Relaxed structures: Ga5AlP6

One point defect at a time was put into Ga5AlP6: Ga vacancy (site 4 of 5); Ga vacancy (site 5 of 5); Ga interstitial. The perfect cell has 24 atoms. Its lattice was held, and the atoms relaxed.

A neutral Ga vacancy (site 4 of 5) in Ga5AlP6 (Pm), 24-atom cell, spin-polarized, relaxed in PBEsol (VASP):
23
Lattice="-6.6632 3.8496 0 6.6632 3.8496 0 0.0036 -3.8496 -9.4249" pbc="T T T"
P 1.117 -1.925 -8.648
P -2.207 0.01 -8.625
P 4.456 -0.01 -8.625
P 1.103 1.925 -8.642
Ga -5.544 1.925 -6.281
Ga -2.188 0.043 -6.236
Ga 1.084 1.925 -6.248
Ga -2.188 3.806 -6.236
P 2.234 0 -5.496
P 5.554 1.925 -5.507
P 2.234 3.849 -5.496
P -1.091 1.925 -5.326
Ga -4.465 3.838 -3.133
Ga 2.198 3.861 -3.133
Ga -1.09 5.774 -3.147
P -0.063 0.087 -2.435
P -3.277 1.925 -2.372
P 3.333 1.925 -2.37
P -0.063 3.763 -2.435
Al 0 0.01 -0.063
Al 0 3.84 -0.063
Ga -3.321 1.925 -0.002
Ga 3.335 1.925 -0.008

A neutral Ga vacancy (site 5 of 5) in Ga5AlP6 (Pm), 24-atom cell, spin-polarized, relaxed in PBEsol (VASP):
23
Lattice="-6.6632 3.8496 0 6.6632 3.8496 0 0.0036 -3.8496 -9.4249" pbc="T T T"
Ga -3.297 -1.88 -9.376
Al -0.03 0 -9.386
Ga -3.297 1.88 -9.376
P 1.126 -1.924 -8.639
P 4.439 0 -8.643
P 1.126 1.924 -8.639
P -2.213 0 -8.476
Ga -5.563 1.91 -6.271
Ga 1.1 1.94 -6.271
Ga -2.203 3.85 -6.281
P -1.164 1.846 -5.561
P 5.499 2.004 -5.561
P 2.224 0 -5.508
P 2.293 3.85 -5.519
Ga -1.115 1.918 -3.211
Ga 5.548 1.932 -3.211
Ga 2.232 3.85 -3.155
Ga 2.224 0 -3.15
P -0.005 0 -2.375
P -0.017 3.85 -2.369
P -3.319 1.934 -2.344
P 3.344 1.916 -2.344
Al -6.661 3.85 0

A neutral Ga interstitial in Ga5AlP6 (Pm), 24-atom cell, relaxed in PBEsol (VASP):
25
Lattice="-6.6632 3.8496 0 6.6632 3.8496 0 0.0036 -3.8496 -9.4249" pbc="T T T"
Al -0.008 0.029 -9.385
Ga -3.266 1.925 -9.357
Ga 3.328 1.925 -9.411
Al -0.008 3.82 -9.385
P -2.22 -0.021 -8.645
P 4.443 0.021 -8.645
P 1.126 1.925 -8.61
P 1.126 -1.925 -8.498
Ga -2.223 0.01 -6.311
Ga 4.44 -0.01 -6.311
Ga 1.113 1.925 -6.254
Ga -5.509 1.925 -6.159
P 5.548 1.925 -5.616
P 2.245 0.02 -5.482
P -1.119 1.925 -5.532
P 2.245 3.829 -5.482
Ga 5.517 1.925 -3.324
Ga -1.174 1.925 -3.201
Ga -4.41 3.808 -3.164
Ga 2.253 3.891 -3.164
P -0.053 -0.076 -2.39
P 3.39 1.925 -2.355
P -0.053 3.925 -2.39
P -3.332 1.925 -2.328
Ga 1.088 1.925 -1.545
